Relaxed structures: CsPbI3

Biaxial strain was applied to CsPbI3 in the (001) plane. Positive strain is tensile. The atoms and the rest of the lattice relaxed, so that the only stress is the imposed one.

CsPbI3 (Pnma), -1% biaxial strain in the (001) plane, relaxed in HSE06:
{"group": "Pnma", "cell": {"a": 10.69, "b": 4.813, "c": 18.25}, "sites": [["Cs", "4c", 0.0797, 0.25, 0.8271], ["I", "4c", 0.0288, 0.75, 0.3905], ["I", "4c", 0.1634, 0.75, 0.9984], ["I", "4c", 0.2057, 0.25, 0.211], ["Pb", "4c", 0.1622, 0.75, 0.56]]}

CsPbI3 (Pnma), -1% biaxial strain in the (001) plane, relaxed in PBEsol:
{"group": "Pnma", "cell": {"a": 10.318, "b": 4.713, "c": 17.789}, "sites": [["Cs", "4c", 0.0817, 0.25, 0.828], ["I", "4c", 0.0355, 0.75, 0.3871], ["I", "4c", 0.1585, 0.75, 0.9987], ["I", "4c", 0.2021, 0.25, 0.214], ["Pb", "4c", 0.1605, 0.75, 0.5604]]}

CsPbI3 (Pnma), -1% biaxial strain in the (001) plane, relaxed in r2SCAN:
{"group": "Pnma", "cell": {"a": 10.57, "b": 4.8, "c": 18.162}, "sites": [["Cs", "4c", 0.0825, 0.25, 0.8282], ["I", "4c", 0.0323, 0.75, 0.3881], ["I", "4c", 0.1622, 0.75, 0.9983], ["I", "4c", 0.2033, 0.25, 0.2116], ["Pb", "4c", 0.161, 0.75, 0.5605]]}

CsPbI3 (Pnma), -0.5% biaxial strain in the (001) plane, relaxed in HSE06:
{"group": "Pnma", "cell": {"a": 10.744, "b": 4.837, "c": 18.17}, "sites": [["Cs", "4c", 0.0783, 0.25, 0.827], ["I", "4c", 0.0268, 0.75, 0.3906], ["I", "4c", 0.1641, 0.75, 0.9981], ["I", "4c", 0.2061, 0.25, 0.2115], ["Pb", "4c", 0.1626, 0.75, 0.5599]]}

CsPbI3 (Pnma), -0.5% biaxial strain in the (001) plane, relaxed in PBEsol:
{"group": "Pnma", "cell": {"a": 10.37, "b": 4.737, "c": 17.709}, "sites": [["Cs", "4c", 0.0809, 0.25, 0.8279], ["I", "4c", 0.0336, 0.75, 0.3873], ["I", "4c", 0.1592, 0.75, 0.9985], ["I", "4c", 0.2019, 0.25, 0.2146], ["Pb", "4c", 0.161, 0.75, 0.5604]]}

CsPbI3 (Pnma), -0.5% biaxial strain in the (001) plane, relaxed in r2SCAN:
{"group": "Pnma", "cell": {"a": 10.624, "b": 4.824, "c": 18.082}, "sites": [["Cs", "4c", 0.0816, 0.25, 0.8281], ["I", "4c", 0.0304, 0.75, 0.3882], ["I", "4c", 0.1629, 0.75, 0.9981], ["I", "4c", 0.2034, 0.25, 0.2121], ["Pb", "4c", 0.1614, 0.75, 0.5605]]}

CsPbI3 (Pnma), +0.5% biaxial strain in the (001) plane, relaxed in HSE06:
{"group": "Pnma", "cell": {"a": 10.852, "b": 4.886, "c": 18.018}, "sites": [["Cs", "4c", 0.075, 0.25, 0.8268], ["I", "4c", 0.0226, 0.75, 0.3908], ["I", "4c", 0.1656, 0.75, 0.9975], ["I", "4c", 0.2074, 0.25, 0.2127], ["Pb", "4c", 0.1633, 0.75, 0.5597]]}

CsPbI3 (Pnma), +0.5% biaxial strain in the (001) plane, relaxed in PBEsol:
{"group": "Pnma", "cell": {"a": 10.474, "b": 4.785, "c": 17.561}, "sites": [["Cs", "4c", 0.0795, 0.25, 0.8277], ["I", "4c", 0.0296, 0.75, 0.3877], ["I", "4c", 0.1606, 0.75, 0.9982], ["I", "4c", 0.2018, 0.25, 0.2158], ["Pb", "4c", 0.1621, 0.75, 0.5604]]}

CsPbI3 (Pnma), +0.5% biaxial strain in the (001) plane, relaxed in r2SCAN:
{"group": "Pnma", "cell": {"a": 10.73, "b": 4.872, "c": 17.929}, "sites": [["Cs", "4c", 0.0795, 0.25, 0.8279], ["I", "4c", 0.0266, 0.75, 0.3886], ["I", "4c", 0.1643, 0.75, 0.9976], ["I", "4c", 0.2037, 0.25, 0.2133], ["Pb", "4c", 0.1623, 0.75, 0.5605]]}

CsPbI3 (Pnma), +1% biaxial strain in the (001) plane, relaxed in HSE06:
{"group": "Pnma", "cell": {"a": 10.906, "b": 4.91, "c": 17.945}, "sites": [["Cs", "4c", 0.073, 0.25, 0.8268], ["I", "4c", 0.0207, 0.75, 0.391], ["I", "4c", 0.1664, 0.75, 0.9972], ["I", "4c", 0.2083, 0.25, 0.2133], ["Pb", "4c", 0.1636, 0.75, 0.5596]]}

CsPbI3 (Pnma), +1% biaxial strain in the (001) plane, relaxed in PBEsol:
{"group": "Pnma", "cell": {"a": 10.526, "b": 4.809, "c": 17.489}, "sites": [["Cs", "4c", 0.0785, 0.25, 0.8276], ["I", "4c", 0.0276, 0.75, 0.3879], ["I", "4c", 0.1613, 0.75, 0.998], ["I", "4c", 0.202, 0.25, 0.2164], ["Pb", "4c", 0.1626, 0.75, 0.5604]]}

CsPbI3 (Pnma), +1% biaxial strain in the (001) plane, relaxed in r2SCAN:
{"group": "Pnma", "cell": {"a": 10.784, "b": 4.897, "c": 17.854}, "sites": [["Cs", "4c", 0.078, 0.25, 0.8279], ["I", "4c", 0.0248, 0.75, 0.3888], ["I", "4c", 0.165, 0.75, 0.9974], ["I", "4c", 0.2043, 0.25, 0.2139], ["Pb", "4c", 0.1626, 0.75, 0.5605]]}

CsPbI3 (Pnma), +1% biaxial strain in the (001) plane, other dimensions held, relaxed in HSE06:
{"group": "Pnma", "cell": {"a": 10.906, "b": 4.91, "c": 18.104}, "sites": [["Cs", "4c", 0.0734, 0.25, 0.8265], ["I", "4c", 0.0211, 0.75, 0.3917], ["I", "4c", 0.1664, 0.75, 0.9974], ["I", "4c", 0.2088, 0.25, 0.2121], ["Pb", "4c", 0.1636, 0.75, 0.5593]]}

CsPbI3 (Pnma), +1% biaxial strain in the (001) plane, other dimensions held, relaxed in PBEsol:
{"group": "Pnma", "cell": {"a": 10.526, "b": 4.809, "c": 17.634}, "sites": [["Cs", "4c", 0.0785, 0.25, 0.8275], ["I", "4c", 0.0281, 0.75, 0.3885], ["I", "4c", 0.1613, 0.75, 0.9982], ["I", "4c", 0.2029, 0.25, 0.2153], ["Pb", "4c", 0.1625, 0.75, 0.5602]]}

CsPbI3 (Pnma), +1% biaxial strain in the (001) plane, other dimensions held, relaxed in r2SCAN:
{"group": "Pnma", "cell": {"a": 10.784, "b": 4.897, "c": 18.006}, "sites": [["Cs", "4c", 0.0783, 0.25, 0.8277], ["I", "4c", 0.0253, 0.75, 0.3894], ["I", "4c", 0.165, 0.75, 0.9977], ["I", "4c", 0.2049, 0.25, 0.2129], ["Pb", "4c", 0.1625, 0.75, 0.5602]]}
